Relaxed structures: In3Ga2AlN6

A uniaxial stress strained In3Ga2AlN6 along [11-20]. Positive strain is tensile. Indices refer to the conventional cell of the ordered crystal (P3m1). The atoms and the rest of the lattice relaxed, so that the only stress is the imposed one.

In3Ga2AlN6 (P3m1), relaxed in PBEsol (VASP):
{"group": "P3m1", "cell": {"a": 3.343, "c": 16.421}, "sites": [["Al", "1a", 0, 0, 0.5006], ["Ga", "1c", "2/3", "1/3", 0.3498], ["Ga", "1c", "2/3", "1/3", 0.6519], ["In", "1a", 0, 0, 0.1814], ["In", "1a", 0, 0, 0.8189], ["In", "1c", "2/3", "1/3", 0.0001], ["N", "1a", 0, 0, 0.314], ["N", "1a", 0, 0, 0.6155], ["N", "1a", 0, 0, 0.9495], ["N", "1c", "2/3", "1/3", 0.1308], ["N", "1c", "2/3", "1/3", 0.4684], ["N", "1c", "2/3", "1/3", 0.7691]]}

In3Ga2AlN6 (P3m1), -3% uniaxial strain along [11-20], relaxed in PBEsol (VASP):
{"group": "Cm", "cell": {"a": 5.848, "b": 3.242, "c": 16.523, "beta": 90.0}, "sites": [["Al", "2a", 0.4998, 0.5, 0.5009], ["Ga", "2a", 0.3327, 0, 0.3502], ["Ga", "2a", 0.333, 0, 0.6521], ["In", "2a", 0.0025, 0, 0.8196], ["In", "2a", 0.0026, 0, 0.1822], ["In", "2a", 0.3309, 0, 0.0008], ["N", "2a", 0.0029, 0, 0.3137], ["N", "2a", 0.0033, 0, 0.615], ["N", "2a", 0.0043, 0, 0.9489], ["N", "2a", 0.3289, 0, 0.7684], ["N", "2a", 0.3291, 0, 0.1302], ["N", "2a", 0.3301, 0, 0.468]]}

In3Ga2AlN6 (P3m1), -1.5% uniaxial strain along [11-20], relaxed in PBEsol (VASP):
{"group": "Cm", "cell": {"a": 5.819, "b": 3.293, "c": 16.471, "beta": 90.0}, "sites": [["Al", "2a", 0.4998, 0.5, 0.5007], ["Ga", "2a", 0.333, 0, 0.35], ["Ga", "2a", 0.3332, 0, 0.652], ["In", "2a", 0.0013, 0, 0.1818], ["In", "2a", 0.0013, 0, 0.8192], ["In", "2a", 0.3321, 0, 0.0004], ["N", "2a", 0.0014, 0, 0.3139], ["N", "2a", 0.0016, 0, 0.6153], ["N", "2a", 0.0022, 0, 0.9493], ["N", "2a", 0.3311, 0, 0.7688], ["N", "2a", 0.3312, 0, 0.1305], ["N", "2a", 0.3317, 0, 0.4682]]}

In3Ga2AlN6 (P3m1), +1.5% uniaxial strain along [11-20], relaxed in PBEsol (VASP):
{"group": "Cm", "cell": {"a": 5.76, "b": 3.393, "c": 16.368, "beta": 90.0}, "sites": [["Al", "2a", 0.4998, 0.5, 0.4996], ["Ga", "2a", 0.1664, 0.5, 0.6504], ["Ga", "2a", 0.1666, 0.5, 0.3483], ["In", "2a", 0.0013, 0, 0.819], ["In", "2a", 0.0013, 0, 0.1814], ["In", "2a", 0.1655, 0.5, 0.0003], ["N", "2a", 0.0015, 0, 0.6858], ["N", "2a", 0.0016, 0, 0.3843], ["N", "2a", 0.0023, 0, 0.0501], ["N", "2a", 0.1644, 0.5, 0.2305], ["N", "2a", 0.1644, 0.5, 0.869], ["N", "2a", 0.165, 0.5, 0.5314]]}

In3Ga2AlN6 (P3m1), +3% uniaxial strain along [11-20], relaxed in PBEsol (VASP):
{"group": "Cm", "cell": {"a": 5.729, "b": 3.443, "c": 16.314, "beta": 90.01}, "sites": [["Al", "2a", 0.4996, 0.5, 0.4998], ["Ga", "2a", 0.1663, 0.5, 0.6506], ["Ga", "2a", 0.1665, 0.5, 0.3484], ["In", "2a", 0.0024, 0, 0.8194], ["In", "2a", 0.0026, 0, 0.1817], ["In", "2a", 0.1644, 0.5, 0.0006], ["N", "2a", 0.003, 0, 0.6856], ["N", "2a", 0.0032, 0, 0.384], ["N", "2a", 0.0048, 0, 0.0498], ["N", "2a", 0.162, 0.5, 0.8687], ["N", "2a", 0.162, 0.5, 0.2301], ["N", "2a", 0.1632, 0.5, 0.5312]]}

In3Ga2AlN6 (P3m1), +3% uniaxial strain along [11-20], other dimensions held, relaxed in PBEsol (VASP):
{"group": "Cm", "cell": {"a": 5.79, "b": 3.443, "c": 16.421, "beta": 90.0}, "sites": [["Al", "2a", 0.4995, 0.5, 0.5004], ["Ga", "2a", 0.1665, 0.5, 0.3495], ["Ga", "2a", 0.1666, 0.5, 0.6519], ["In", "2a", 0.0017, 0, 0.1805], ["In", "2a", 0.0019, 0, 0.8183], ["In", "2a", 0.1652, 0.5, 0.9993], ["N", "2a", 0.002, 0, 0.3142], ["N", "2a", 0.0021, 0, 0.6159], ["N", "2a", 0.0035, 0, 0.9502], ["N", "2a", 0.1633, 0.5, 0.1312], ["N", "2a", 0.1634, 0.5, 0.77], ["N", "2a", 0.1643, 0.5, 0.4687]]}
